Relaxed structures: Hf2S

One point defect at a time was put into Hf2S: S vacancy; Hf vacancy; N interstitial. The perfect cell has 24 atoms. Its lattice was held, and the atoms relaxed.

Hf2S (P63/mmc), relaxed in PBEsol (VASP):
{"group": "P6_3/mmc", "cell": {"a": 3.342, "c": 11.661}, "sites": [["Hf", "4f", "1/3", "2/3", 0.6014], ["S", "2b", 0, 0, 0.25]]}

A neutral S vacancy in Hf2S (P63/mmc), 24-atom cell, relaxed in PBEsol (VASP):
{"group": "P-6m2", "cell": {"a": 6.683, "c": 11.661}, "sites": [["Hf", "2g", 0, 0, 0.3518], ["Hf", "2h", "1/3", "2/3", 0.1547], ["Hf", "6n", 0.3337, 0.1669, 0.1494], ["Hf", "6n", 0.5064, 0.0127, 0.3552], ["S", "1e", "2/3", "1/3", 0], ["S", "3j", 0.1683, 0.3366, 0], ["S", "3k", 0.1665, 0.333, 0.5]]}

A neutral Hf vacancy in Hf2S (P63/mmc), 24-atom cell, relaxed in PBEsol (VASP):
{"group": "P3m1", "cell": {"a": 6.683, "c": 11.661}, "sites": [["Hf", "1a", 0, 0, 0.6022], ["Hf", "1b", "1/3", "2/3", 0.1027], ["Hf", "1b", "1/3", "2/3", 0.3994], ["Hf", "3d", 0.0028, 0.5014, 0.6027], ["Hf", "3d", 0.0121, 0.5061, 0.8988], ["Hf", "3d", 0.3256, 0.1628, 0.0993], ["Hf", "3d", 0.3348, 0.1674, 0.3992], ["S", "1c", "2/3", "1/3", 0.2459], ["S", "1c", "2/3", "1/3", 0.7541], ["S", "3d", 0.1647, 0.3294, 0.7484], ["S", "3d", 0.1662, 0.3325, 0.2506]]}

A neutral N interstitial in Hf2S (P63/mmc), 24-atom cell, relaxed in PBEsol (VASP):
{"group": "P-3m1", "cell": {"a": 6.683, "c": 11.661}, "sites": [["Hf", "2d", "1/3", "2/3", 0.6034], ["Hf", "2d", "1/3", "2/3", 0.9021], ["Hf", "6i", 0.1609, 0.3219, 0.1032], ["Hf", "6i", 0.1687, 0.3375, 0.4008], ["N", "1a", 0, 0, 0], ["S", "2c", 0, 0, 0.2584], ["S", "6i", 0.0008, 0.5004, 0.2492]]}
